Crystal record: Ag2PdSn (Pmn21)

The starting structure is that of Ag3Sn (Pmmn), with 1/3 of the Ag replaced by Pd in one ordered arrangement.

PBEsol: plane-wave DFT (VASP), gave the structure
PET-MAD-S 1.6: machine-learned potential, relaxed for itself

Computing times, on virtual CPUs of a shared server
Method | k-points | One run
PBEsol (VASP) | 8×8×7 | 4 min on 1 CPU
PET-MAD-S 1.6 | n/a | under 1 s on 1 CPU
One run is the wall time to compute the 8-atom cell from scratch, at fixed geometry with those k-points, plus any analysis of its bands, orbitals and charges, which differs between methods.

The density of states is a broadened average over interpolated bands, and can be 20% or more from the value at the Fermi level itself.

Property | Method and value
Formation energy (eV/atom) | PBEsol gives −0.216, PET-MAD-S 1.6 gives −0.150
Volume per atom (Å³) | PBEsol gives 17.15, PET-MAD-S 1.6 gives 17.72
Bulk modulus (GPa) | PET-MAD-S 1.6 gives 102
Density of states at E_F (states/eV per atom) | PBEsol gives 0.36

It has no band gap in PBEsol.

At 0 K, PET-MAD-S 1.6 finds no imaginary vibration in a supercell of 64 atoms.

data_Ag2PdSn
_symmetry_space_group_name_H-M 'Pmn21'
_symmetry_Int_Tables_number 31
_cell_length_a 4.678
_cell_length_b 4.926
_cell_length_c 5.954
_cell_angle_alpha 90
_cell_angle_beta 90
_cell_angle_gamma 90
loop_
_atom_site_label
_atom_site_fract_x
_atom_site_fract_y
_atom_site_fract_z
Pd1 0 0.1841 0.2516
Ag1 0 0.6838 0.4986
Ag2 0 0.174 0.7492
Sn1 0 0.689 0.0005